Computed properties of La3Ni2 (R-3)

La3Ni2 was built from La3Ir2 (R-3) by replacing Ir by Ni.

The geometry is from r2SCAN (VASP, 450 eV cutoff) under symmetry constraints. Single-point runs followed with all-electron WC (FLEUR). Values from PBEsol (VASP) and the machine-learned potential PET-OMat-S follow a separate relaxation.

Computing times, on virtual CPUs of a shared Intel Xeon server
Method | k-points | One run
r2SCAN (VASP) | 4×4×4 | not given
PBEsol (VASP) | 4×4×4 | not given
WC (FLEUR) | 4×4×4 | 8.5 min on 8 CPUs
SCAN (VASP) | 4×4×4 | not given
PET-OMat-S | n/a | under 1 s on 1 CPU
One run is the wall time to compute the 15-atom cell from scratch, at fixed geometry with those k-points, plus any analysis of its bands, orbitals and charges, which differs between methods.

The properties listed below are for a state with no moment on Ni. The density of states is a broadened average over interpolated bands, and can be 20% or more from the value at the Fermi level itself.

data_La3Ni2
_symmetry_space_group_name_H-M 'R-3'
_symmetry_Int_Tables_number 148
_cell_length_a 8.876
_cell_length_b 8.876
_cell_length_c 16.724
_cell_angle_alpha 90
_cell_angle_beta 90
_cell_angle_gamma 120
loop_
_atom_site_label
_atom_site_fract_x
_atom_site_fract_y
_atom_site_fract_z
La1 0 0 0
La2 0 0 0.2078
La3 0.0685 0.4276 0.2564
Ni1 0.313 0.0669 0.1027

At 0 K, PET-OMat-S finds no imaginary vibration at the zone centre.

Formation energy (eV/atom): r2SCAN gives −0.227, PBEsol gives −0.235, PET-OMat-S gives −0.259
Volume per atom (Å³): r2SCAN gives 25.36, PBEsol gives 24.04, PET-OMat-S gives 25.53
Bulk modulus (GPa): PET-OMat-S gives 43
Density of states within 0.4 eV of E_F (states/eV per atom): r2SCAN gives 1.00, PBEsol gives 1.05, WC gives 1.09

It has no band gap in r2SCAN, and the states at the Fermi level are mainly La d and Ni d. LDA in the program GPAW has no result, as it didn't converge within the allowed steps.